Relaxed structures: Si3Ge

Films of Si3Ge with (010) faces were cut to different thicknesses. Hydrogen caps every broken bond. Indices refer to the conventional cell of the ordered crystal (Imm2). On the hexagonal axes of the simpler crystal in which Ge and Si aren't told apart, (010) is of the type {0001}. The in-plane lattice was held at the bulk's, and all atoms relaxed.

Si3Ge (Imm2), relaxed in PBE (GPAW):
{"group": "Imm2", "cell": {"a": 3.904, "b": 12.893, "c": 6.756}, "sites": [["Ge", "4d", 0, 0.343, 0.3332], ["Si", "4d", 0, 0.0923, 0.6626], ["Si", "4d", 0, 0.1536, 0.3334], ["Si", "4d", 0, 0.4075, 0.6708]]}

The (010) surface of Si3Ge (Imm2), 6.4 Å film, hydrogen-capped, relaxed in PBE (GPAW):
12
Lattice="3.9046 0 0 0 6.7605 0 0 0 20.1653" pbc="T T F"
H 1.952 1.124 6.54
H 0 4.51 6.617
Ge 1.952 1.126 8.105
Si 0 4.508 8.123
Si 0 2.283 8.895
Si 1.952 5.604 8.892
Si 0 2.283 11.271
Si 1.952 5.604 11.273
Si 0 4.508 12.042
Ge 1.952 1.126 12.06
H 0 4.51 13.548
H 1.952 1.124 13.626

The (010) surface of Si3Ge (Imm2), 12.9 Å film, hydrogen-capped, relaxed in PBE (GPAW):
20
Lattice="3.9046 0 0 0 6.7605 0 0 0 26.6069" pbc="T T F"
H 1.952 1.124 6.536
H 0 4.511 6.617
Ge 1.952 1.126 8.103
Si 0 4.508 8.125
Si 0 2.282 8.893
Si 1.952 5.605 8.892
Si 0 2.283 11.27
Si 1.952 5.605 11.274
Ge 1.952 1.128 12.103
Si 0 4.507 12.065
Si 1.952 1.127 14.542
Ge 0 4.508 14.504
Si 0 2.225 15.333
Si 1.952 5.663 15.336
Si 0 2.224 17.715
Si 1.952 5.662 17.714
Si 1.952 1.127 18.482
Ge 0 4.506 18.504
H 1.952 1.13 19.989
H 0 4.504 20.071

The (010) surface of Si3Ge (Imm2), 19.3 Å film, hydrogen-capped, relaxed in PBE (GPAW):
28
Lattice="3.9046 0 0 0 6.7605 0 0 0 33.0486" pbc="T T F"
H 1.952 1.124 6.534
H 0 4.51 6.616
Ge 1.952 1.126 8.101
Si 0 4.508 8.123
Si 0 2.281 8.891
Si 1.952 5.605 8.89
Si 0 2.282 11.269
Si 1.952 5.605 11.273
Ge 1.952 1.128 12.103
Si 0 4.507 12.063
Si 1.952 1.127 14.543
Ge 0 4.508 14.503
Si 0 2.225 15.332
Si 1.952 5.662 15.335
Si 0 2.225 17.717
Si 1.952 5.662 17.714
Si 1.952 1.127 18.505
Ge 0 4.508 18.546
Ge 1.952 1.128 20.946
Si 0 4.507 20.986
Si 0 2.282 21.78
Si 1.952 5.605 21.776
Si 0 2.281 24.157
Si 1.952 5.605 24.159
Ge 1.952 1.126 24.948
Si 0 4.508 24.926
H 0 4.51 26.433
H 1.952 1.124 26.514
